Relaxed structures: Fe3GaAl2

Biaxial strain was applied to Fe3GaAl2 in the (001) plane. Positive strain is tensile. The atoms and the rest of the lattice relaxed, so that the only stress is the imposed one.

Fe3GaAl2 (P4/mmm), spin-polarized, relaxed in HSE06 (our DFT code) (doubtful):
{"group": "P4/mmm", "cell": {"a": 3.152, "c": 8.236}, "sites": [["Al", "2h", 0.5, 0.5, 0.1668], ["Fe", "1a", 0, 0, 0], ["Fe", "2g", 0, 0, 0.3314], ["Ga", "1d", 0.5, 0.5, 0.5]]}

Fe3GaAl2 (P4/mmm), -1.2% biaxial strain in the (001) plane, spin-polarized, relaxed in PBEsol (our DFT code):
{"group": "P4/mmm", "cell": {"a": 2.817, "c": 8.644}, "sites": [["Al", "2h", 0.5, 0.5, 0.1647], ["Fe", "1a", 0, 0, 0], ["Fe", "2g", 0, 0, 0.3345], ["Ga", "1d", 0.5, 0.5, 0.5]]}

Fe3GaAl2 (P4/mmm), -1.2% biaxial strain in the (001) plane, spin-polarized, relaxed in AM05 (VASP):
{"group": "P4/mmm", "cell": {"a": 2.813, "c": 8.65}, "sites": [["Al", "2h", 0.5, 0.5, 0.165], ["Fe", "1a", 0, 0, 0], ["Fe", "2g", 0, 0, 0.3346], ["Ga", "1d", 0.5, 0.5, 0.5]]}

Fe3GaAl2 (P4/mmm), -1.2% biaxial strain in the (001) plane, spin-polarized, relaxed in r2SCAN (our DFT code) (doubtful):
{"group": "P4/mmm", "cell": {"a": 2.965, "c": 8.282}, "sites": [["Al", "2h", 0.5, 0.5, 0.1649], ["Fe", "1a", 0, 0, 0], ["Fe", "2g", 0, 0, 0.3334], ["Ga", "1d", 0.5, 0.5, 0.5]]}

Fe3GaAl2 (P4/mmm), -1.2% biaxial strain in the (001) plane, spin-polarized, relaxed in HSE06 (our DFT code) (doubtful):
{"group": "P4/mmm", "cell": {"a": 2.982, "c": 8.525}, "sites": [["Al", "2h", 0.5, 0.5, 0.1658], ["Fe", "1a", 0, 0, 0], ["Fe", "2g", 0, 0, 0.3321], ["Ga", "1d", 0.5, 0.5, 0.5]]}

Fe3GaAl2 (P4/mmm), -2.4% biaxial strain in the (001) plane, spin-polarized, relaxed in PBEsol (our DFT code):
{"group": "P4/mmm", "cell": {"a": 2.782, "c": 8.775}, "sites": [["Al", "2h", 0.5, 0.5, 0.1646], ["Fe", "1a", 0, 0, 0], ["Fe", "2g", 0, 0, 0.334], ["Ga", "1d", 0.5, 0.5, 0.5]]}

Fe3GaAl2 (P4/mmm), -2.4% biaxial strain in the (001) plane, spin-polarized, relaxed in AM05 (VASP):
{"group": "P4/mmm", "cell": {"a": 2.778, "c": 8.778}, "sites": [["Al", "2h", 0.5, 0.5, 0.1649], ["Fe", "1a", 0, 0, 0], ["Fe", "2g", 0, 0, 0.3341], ["Ga", "1d", 0.5, 0.5, 0.5]]}

Fe3GaAl2 (P4/mmm), -2.4% biaxial strain in the (001) plane, spin-polarized, relaxed in r2SCAN (our DFT code) (doubtful):
{"group": "P4/mmm", "cell": {"a": 2.929, "c": 8.415}, "sites": [["Al", "2h", 0.5, 0.5, 0.1643], ["Fe", "1a", 0, 0, 0], ["Fe", "2g", 0, 0, 0.3342], ["Ga", "1d", 0.5, 0.5, 0.5]]}

Fe3GaAl2 (P4/mmm), -2.4% biaxial strain in the (001) plane, spin-polarized, relaxed in HSE06 (our DFT code) (doubtful):
{"group": "P4/mmm", "cell": {"a": 2.946, "c": 8.62}, "sites": [["Al", "2h", 0.5, 0.5, 0.1655], ["Fe", "1a", 0, 0, 0], ["Fe", "2g", 0, 0, 0.3314], ["Ga", "1d", 0.5, 0.5, 0.5]]}

Fe3GaAl2 (P4/mmm), -3.6% biaxial strain in the (001) plane, spin-polarized, relaxed in PBEsol (our DFT code):
{"group": "P4/mmm", "cell": {"a": 2.748, "c": 8.916}, "sites": [["Al", "2h", 0.5, 0.5, 0.1645], ["Fe", "1a", 0, 0, 0], ["Fe", "2g", 0, 0, 0.3335], ["Ga", "1d", 0.5, 0.5, 0.5]]}

Fe3GaAl2 (P4/mmm), -3.6% biaxial strain in the (001) plane, spin-polarized, relaxed in AM05 (VASP):
{"group": "P4/mmm", "cell": {"a": 2.744, "c": 8.916}, "sites": [["Al", "2h", 0.5, 0.5, 0.1647], ["Fe", "1a", 0, 0, 0], ["Fe", "2g", 0, 0, 0.3336], ["Ga", "1d", 0.5, 0.5, 0.5]]}

Fe3GaAl2 (P4/mmm), -3.6% biaxial strain in the (001) plane, spin-polarized, relaxed in r2SCAN (our DFT code) (doubtful):
{"group": "P4/mmm", "cell": {"a": 2.893, "c": 9.276}, "sites": [["Al", "2h", 0.5, 0.5, 0.1436], ["Fe", "1a", 0, 0, 0], ["Fe", "2g", 0, 0, 0.3229], ["Ga", "1d", 0.5, 0.5, 0.5]]}

Fe3GaAl2 (P4/mmm), -3.6% biaxial strain in the (001) plane, other dimensions held, spin-polarized, relaxed in PBEsol (our DFT code):
{"group": "P4/mmm", "cell": {"a": 2.748, "c": 8.525}, "sites": [["Al", "2h", 0.5, 0.5, 0.165], ["Fe", "1a", 0, 0, 0], ["Fe", "2g", 0, 0, 0.3337], ["Ga", "1d", 0.5, 0.5, 0.5]]}

Fe3GaAl2 (P4/mmm), -3.6% biaxial strain in the (001) plane, other dimensions held, spin-polarized, relaxed in AM05 (VASP):
{"group": "P4/mmm", "cell": {"a": 2.744, "c": 8.552}, "sites": [["Al", "2h", 0.5, 0.5, 0.1651], ["Fe", "1a", 0, 0, 0], ["Fe", "2g", 0, 0, 0.3337], ["Ga", "1d", 0.5, 0.5, 0.5]]}

Fe3GaAl2 (P4/mmm), -3.6% biaxial strain in the (001) plane, other dimensions held, spin-polarized, relaxed in r2SCAN (our DFT code) (doubtful):
{"group": "P4/mmm", "cell": {"a": 2.893, "c": 8.143}, "sites": [["Al", "2h", 0.5, 0.5, 0.1606], ["Fe", "1a", 0, 0, 0], ["Fe", "2g", 0, 0, 0.3394], ["Ga", "1d", 0.5, 0.5, 0.5]]}

Fe3GaAl2 (P4/mmm), -3.6% biaxial strain in the (001) plane, other dimensions held, spin-polarized, relaxed in HSE06 (our DFT code) (doubtful):
{"group": "P4/mmm", "cell": {"a": 2.91, "c": 8.393}, "sites": [["Al", "2h", 0.5, 0.5, 0.1551], ["Fe", "1a", 0, 0, 0], ["Fe", "2g", 0, 0, 0.3337], ["Ga", "1d", 0.5, 0.5, 0.5]]}
